Relaxed structures: Zn2SiF8

In Zn2SiF8, a fraction x of the Zn atoms was replaced by Cd. Every composition used one cell of 11 atoms with 2 of these sites, and the atoms and the lattice relaxed.

Zn2SiF8 (C2/m), relaxed in r2SCAN (VASP):
{"group": "C2/m", "cell": {"a": 8.735, "b": 6.462, "c": 4.206, "beta": 90.6}, "sites": [["F", "4i", 0.1049, 0.5, 0.7412], ["F", "4i", 0.1494, 0, 0.7442], ["F", "8j", 0.0924, 0.1852, 0.2133], ["Si", "2a", 0, 0, 0], ["Zn", "4i", 0.1257, 0.5, 0.2497]]}

Zn2SiF8 (C2/m), relaxed in HSE06 (VASP):
{"group": "C2/m", "cell": {"a": 8.827, "b": 6.516, "c": 4.244, "beta": 90.21}, "sites": [["F", "4i", 0.1025, 0.5, 0.7399], ["F", "4i", 0.1503, 0, 0.7498], ["F", "8j", 0.0896, 0.1835, 0.2119], ["Si", "2a", 0, 0, 0], ["Zn", "4i", 0.1257, 0.5, 0.2483]]}

ZnCdSiF8 (Cm), relaxed in PBEsol (Quantum ESPRESSO):
{"group": "Cm", "cell": {"a": 8.724, "b": 6.707, "c": 4.421, "beta": 102.93}, "sites": [["Cd", "2a", 0.3427, 0, 0.6299], ["F", "2a", 0.1029, 0.5, 0.7507], ["F", "2a", 0.1233, 0, 0.7883], ["F", "2a", 0.3705, 0.5, 0.271], ["F", "2a", 0.4144, 0, 0.1861], ["F", "4b", 0.1155, 0.1782, 0.2539], ["F", "4b", 0.3896, 0.3203, 0.8139], ["Si", "2a", 0.498, 0.5, 0.0233], ["Zn", "2a", 0.138, 0.5, 0.2152]]}

ZnCdSiF8 (Cm), relaxed in HSE06 (VASP):
{"group": "Cm", "cell": {"a": 8.82, "b": 6.764, "c": 4.387, "beta": 101.73}, "sites": [["Cd", "2a", 0.348, 0, 0.6433], ["F", "2a", 0.1076, 0.5, 0.7301], ["F", "2a", 0.1249, 0, 0.7873], ["F", "2a", 0.3649, 0.5, 0.2563], ["F", "2a", 0.4141, 0, 0.1842], ["F", "4b", 0.1077, 0.1767, 0.2466], ["F", "4b", 0.3938, 0.3227, 0.8041], ["Si", "2a", 0.4972, 0.5, 0.0189], ["Zn", "2a", 0.1404, 0.5, 0.2786]]}

Cd2SiF8 (C2/m), relaxed in PBEsol (Quantum ESPRESSO):
{"group": "C2/m", "cell": {"a": 9.131, "b": 6.91, "c": 4.452, "beta": 97.03}, "sites": [["Cd", "4i", 0.1458, 0.5, 0.7987], ["F", "4i", 0.0994, 0.5, 0.2851], ["F", "4i", 0.124, 0, 0.3161], ["F", "8j", 0.1053, 0.1729, 0.8547], ["Si", "2a", 0, 0, 0]]}
